Relaxed structures: YAuIn

One point defect at a time was put into YAuIn: In-on-Y antisite; Au-on-In antisite; Au vacancy (next to 6 In and 3 Y). The perfect cell has 27 atoms. Its lattice was held, and the atoms relaxed.

YAuIn (P31m), relaxed in r2SCAN:
{"group": "P31m", "cell": {"a": 7.674, "c": 4.026}, "sites": [["Au", "1a", 0, 0, 0.0004], ["Au", "2b", "1/3", "2/3", 0.4997], ["In", "3c", 0, 0.2598, 0.5002], ["Y", "3c", 0, 0.594, 0.9999]]}

YAuIn (P31m), relaxed in PBEsol:
{"group": "P31m", "cell": {"a": 7.618, "c": 3.972}, "sites": [["Au", "1a", 0, 0, 0.0004], ["Au", "2b", "1/3", "2/3", 0.4997], ["In", "3c", 0, 0.2608, 0.5002], ["Y", "3c", 0, 0.5943, 0.9999]]}

A neutral In-on-Y antisite in YAuIn (P31m), 27-atom cell, relaxed in r2SCAN:
27
Lattice="-3.837 6.6458 4.0258 -3.837 -6.6458 4.0258 7.6739 0 4.0258" pbc="T T T"
Au -0.003 0.005 0.004
In -0.99 -1.722 2.048
In 1.987 -0.004 2.048
In -0.998 1.729 2.004
Y -2.31 -3.954 4.036
Y 1.561 -2.704 4.035
Y -3.15 0.004 4.015
Au -0.008 0.014 4.05
Y 4.58 0.023 4.036
Y 1.571 2.73 4.015
Y -2.282 3.953 4.034
In 2.846 -4.93 6.027
Au 0.01 -4.433 6.013
Au 3.834 -2.225 6.013
In -1.019 -1.738 5.986
In -5.684 0.001 6.048
In 2.015 0.014 5.986
In 2.841 4.923 6.048
Au -3.87 -2.224 6.054
In -0.991 1.717 6.062
Au -3.835 2.218 6.058
Au 3.861 2.239 6.054
Au -0.003 4.43 6.058
In 1.551 -2.687 8.034
Au 0.036 -0.063 8.016
Y -3.125 -0.016 8.053
Y 1.576 2.698 8.053

A neutral In-on-Y antisite in YAuIn (P31m), 27-atom cell, relaxed in PBEsol:
27
Lattice="-3.809 6.5974 3.9725 -3.809 -6.5974 3.9725 7.6181 0 3.9725" pbc="T T T"
Au 0 0 0.005
In -0.987 -1.717 2.021
In 1.98 -0.003 2.021
In -0.993 1.719 1.978
Y -2.296 -3.93 3.981
Y 1.546 -2.677 3.989
Y -3.123 0.006 3.965
Au -0.008 0.014 3.998
Y 4.551 0.023 3.981
Y 1.556 2.708 3.965
Y -2.265 3.923 3.977
In 2.824 -4.892 5.943
Au 0.008 -4.403 5.934
Au 3.809 -2.208 5.934
In -1.019 -1.732 5.911
In 2.01 0.016 5.911
Au -3.843 -2.208 5.967
In -5.635 0.005 5.967
In -0.99 1.715 5.985
Au -3.806 2.203 5.982
Au 3.834 2.224 5.967
Au -0.005 4.398 5.982
In 2.814 4.882 5.967
In 1.54 -2.667 7.922
Au 0.034 -0.058 7.91
Y -3.101 -0.018 7.945
Y 1.567 2.677 7.945

A neutral Au-on-In antisite in YAuIn (P31m), 27-atom cell, relaxed in r2SCAN:
27
Lattice="-3.837 6.6458 4.0258 -3.837 -6.6458 4.0258 7.6739 0 4.0258" pbc="T T T"
In -0.968 -1.742 2.019
In 1.992 -0.033 2.019
Au -1.066 1.847 1.99
Y -2.236 3.873 3.943
Y 1.574 -2.727 4.038
Au 0.018 -0.031 4.011
Y -3.042 0.065 3.954
Y 1.465 2.667 3.954
Au -3.808 6.596 4.032
Y -2.326 -3.965 4.085
Y 4.597 0.032 4.085
Au -3.793 -2.126 6.007
In -5.669 0.025 6.008
In -0.989 1.712 6.017
Au -3.829 2.22 6.041
Au 3.738 2.222 6.007
Au -0.008 4.426 6.041
In 2.814 4.922 6.008
In 2.848 -4.934 6.093
Au -0.005 -4.444 6.062
Au 3.851 -2.218 6.062
In -0.964 -1.724 6.066
In 1.975 -0.028 6.066
Y 1.588 -2.751 8.122
Y -3.132 0.019 8.059
Au -0.012 0.021 8.067
Y 1.55 2.722 8.059

A neutral Au-on-In antisite in YAuIn (P31m), 27-atom cell, relaxed in PBEsol:
27
Lattice="-3.809 6.5974 3.9725 -3.809 -6.5974 3.9725 7.6181 0 3.9725" pbc="T T T"
In -0.969 -1.734 1.991
In 1.986 -0.028 1.991
Au -1.053 1.823 1.964
Y -3.024 0.064 3.905
Y 1.456 2.651 3.905
Y -2.222 3.849 3.896
Y -2.313 -3.936 4.029
Y 1.56 -2.701 3.982
Au 0.012 -0.021 3.953
Y 4.565 0.035 4.029
Au -3.787 6.56 3.983
Au -3.773 -2.122 5.929
In -5.624 0.021 5.938
In -0.984 1.705 5.943
Au 3.724 2.206 5.929
In 2.794 4.881 5.938
In 2.823 -4.89 6.003
Au -0.004 -4.41 5.977
Au 3.821 -2.202 5.977
In -0.963 -1.717 5.977
In 1.968 -0.024 5.977
Au -3.801 2.201 5.965
Au -0.006 4.392 5.965
Y 1.575 -2.727 8.01
Y -3.105 0.013 7.952
Au -0.008 0.013 7.96
Y 1.541 2.695 7.952

A neutral Au vacancy (next to 6 In and 3 Y) in YAuIn (P31m), 27-atom cell, relaxed in r2SCAN:
{"group": "R3m", "cell": {"a": 13.292, "c": 12.078}, "sites": [["Au", "3a", 0, 0, 0.3274], ["Au", "3a", 0, 0, 0.6761], ["Au", "18c", 0.0005, 0.3319, 0.4996], ["In", "9b", 0.1637, 0.0818, 0.1472], ["In", "9b", 0.1676, 0.0838, 0.8502], ["In", "9b", 0.1677, 0.0838, 0.5025], ["Y", "9b", 0.0502, 0.5251, 0.6651], ["Y", "9b", 0.0633, 0.5316, 0.3373], ["Y", "9b", 0.0645, 0.5322, 0.9972]]}

A neutral Au vacancy (next to 6 In and 3 Y) in YAuIn (P31m), 27-atom cell, relaxed in PBEsol:
{"group": "R3m", "cell": {"a": 13.195, "c": 11.917}, "sites": [["Au", "3a", 0, 0, 0.326], ["Au", "3a", 0, 0, 0.6777], ["Au", "18c", 0.0004, 0.3318, 0.4996], ["In", "9b", 0.1639, 0.0819, 0.145], ["In", "9b", 0.1676, 0.0838, 0.5028], ["In", "9b", 0.168, 0.084, 0.8522], ["Y", "9b", 0.0486, 0.5243, 0.6648], ["Y", "9b", 0.0644, 0.5322, 0.9972], ["Y", "9b", 0.0646, 0.5323, 0.3376]]}
